Ti3MoCN (Imm2)

The starting structure is that of Ti2N (I4_1/amd), with 1/2 of the N replaced by C and 1/4 of the Ti replaced by Mo in one ordered arrangement.

Method
Structure relaxed by PBEsol in the program Quantum ESPRESSO. Relaxed separately: the machine-learned potential PET-OMat-S.

Computing times, on virtual CPUs of a shared server
Method | k-points | One run
PBEsol (Quantum ESPRESSO) | 12×12×12 | 3 min on 8 CPUs
PET-OMat-S | n/a | under 1 s on 1 CPU
One run is the wall time to compute the 6-atom cell from scratch, at fixed geometry with those k-points, plus any analysis of its bands, orbitals and charges, which differs between methods.

The density of states is a broadened average over interpolated bands, and can be 20% or more from the value at the Fermi level itself. The formation energy's elemental references include diamond-cubic C.

Structure
data_Ti3MoCN
_symmetry_space_group_name_H-M 'Imm2'
_symmetry_Int_Tables_number 44
_cell_length_a 4.132
_cell_length_b 4.212
_cell_length_c 8.633
_cell_angle_alpha 90
_cell_angle_beta 90
_cell_angle_gamma 90
loop_
_atom_site_label
_atom_site_fract_x
_atom_site_fract_y
_atom_site_fract_z
C1 0 0.5 0.2475
N1 0 0 0.0019
Ti1 0 0 0.237
Ti2 0 0.5 0.0144
Ti3 0 0 0.7664
Mo1 0 0.5 0.4828

Properties
Method | Formation energy (eV/atom) | Volume per atom (Å³) | Bulk modulus (GPa) | Density of states at E_F (states/eV per atom)
PBEsol | −0.913 | 12.52 | n/a | 0.48
PET-OMat-S | −0.827 | 12.87 | 172 | n/a

It has no band gap in PBEsol, and the states at the Fermi level are mainly Ti d and Mo d.

Stability
At 0 K, PET-OMat-S finds no imaginary vibration in a supercell of 48 atoms.